Y3ScAl2N6 (C2)

Y3ScAl2N6 was modelled from Sc2AlN3 (Immm; itself made from ScN by substitution) by replacing 75% of the Sc by Y in an ordered pattern.

PBE: plane-wave DFT, gave the structure
HSE06: hybrid DFT, at the PBE geometry
PET-OMat-S: machine-learned potential, relaxed for itself

A machine-learned potential finds that this structure, once disturbed, distorts and gains at least 17 meV per atom. The HSE06 k-mesh misses a band edge, which was reached by a step of 0.59 eV along the PBE bands.

Monoclinic, C2 (No. 5), with a = 5.747 Å, b = 9.661 Å, c = 5.736 Å, β = 111.6°
N 4c (0.235, 0.154, 0.736), 4c (0.246, 0.353, 0.256), 4c (0.232, 0.495, 0.757)
Al 2b (0, 0.004, 1/2), 2a (0, 0.492, 0)
Y 2b (0, 0.667, 1/2), 2a (0, 0.164, 0), 2a (0, 0.830, 0)
Sc 2b (0, 0.339, 1/2)

Y has 6 N at 2.29 to 2.44 Å; Sc has 6 N at 2.19 to 2.35 Å; Al has 6 N at 2.09 to 2.49 Å.

Band gap (eV): PBE gives 0.69, HSE06 gives 1.69
Formation energy (eV/atom): PBE gives −1.326, PET-OMat-S gives −1.417
Volume per atom (Å³): PBE gives 12.34, PET-OMat-S gives 12.31
Harmonic-mean electron mass (m_e): PBE gives 0.307
Harmonic-mean hole mass (m_e): PBE gives 0.43
Mean electronic permittivity: PBE gives 8.99

In PBE the gap is indirect; the valence edge is mainly N p; the conduction edge is mainly Y d and Sc d.

At 0 K, PBE finds it unstable, with imaginary vibration at the zone centre (down to 234i cm⁻¹).

Computing times, on virtual CPUs of a shared Intel Xeon (Granite Rapids) server
Method | k-points | One run
PBE | 6×6×5 | 99 s on 1 CPU
HSE06 | 3×3×3 | 2.3 min on 1 CPU
PET-OMat-S | n/a | under 1 s on 1 CPU
One run is the wall time to compute the 12-atom cell from scratch, at fixed geometry with those k-points, plus any analysis of its bands, orbitals and charges, which differs between methods.